Tetragonal Li2MnSiSe4 from first principles

This crystal was built from Cu2MnSiSe4 (I-42m) by replacing Cu by Li.

Method
Structure relaxed by PBEsol in the program Quantum ESPRESSO. Also run on that structure: the hybrid HSE06 (VASP) and AK13 (VASP). Relaxed separately: r2SCAN (VASP).

Computing times, on virtual CPUs of a shared AMD EPYC server
Method | k-points | One run
PBEsol (Quantum ESPRESSO) | 10×10×10 | 5.9 min on 16 CPUs
AK13 (VASP) | 10×10×10 | not given
r2SCAN (VASP) | 10×10×10 | not given
HSE06 (VASP) | 5×5×5 | not given
PBEsol+DMFT (w2dynamics) | 6×6×6 | not given
One run is the wall time to compute the 8-atom cell from scratch, at fixed geometry with those k-points, plus any analysis of its bands, orbitals and charges, which differs between methods. DMFT's k-points and times are for primitive cells, which can have fewer atoms, and one run covers its bands and all the iterations of its loop.

The formation energy's elemental references include antiferromagnetic fcc Mn. AK13 is Armiento and Kümmel's GGA for exchange, whose potential mimics the derivative discontinuity, with no correlation. The spins were started parallel, and another order may lie lower.

Structure
The crystal is tetragonal (I-42m). Its primitive cell in POSCAR format:
Li2MnSiSe4
1.0
-2.7856 2.7856 5.8016
2.7856 -2.7856 5.8016
2.7856 2.7856 -5.8016
Si Mn Li Se
1 1 2 4
Direct
0.5 0.5 0
0 0 0
0.25 0.75 0.5
0.75 0.25 0.5
0.1492 0.6143 0
0.3857 0.3857 0.5349
0.6143 0.1492 0
0.8508 0.8508 0.4651

Li has 4 Se at 2.50 Å; Mn has 4 Se at 2.51 Å; Si has 4 Se at 2.29 Å.

Properties
Band gap (eV): PBEsol gives 0.98, HSE06 gives 2.73, r2SCAN gives 1.93, AK13 gives 2.50
Formation energy (eV/atom): PBEsol gives −0.715
Spin moment per atom (μB): PBEsol gives 0.62, HSE06 gives 0.62, r2SCAN gives 0.63, AK13 gives 0.63
Volume per atom (Å³): PBEsol gives 22.51, r2SCAN gives 23.11
Harmonic-mean electron mass (m_e): AK13 gives 1.333

In PBEsol the valence edge is mainly Se p and Mn d; the conduction edge is mainly Mn d. Local-orbital PBEsol in the program SIESTA disagrees on the harmonic-mean electron mass, giving 1.725 m_e. Dynamical mean-field theory (PBEsol+DMFT in w2dynamics; U = 6 eV and J = 0.76 eV on Mn d; a static U of 3 eV on Se p) describes the paramagnet at 600 K. Such results depend on U and J, and a gap is typically 0.6 eV off. The paramagnet is an insulator, whose states are 25% Mn d just below the gap and 11% just above. It has a gap of about 2.8 eV and unscreened d moments of up to 4.8 μB.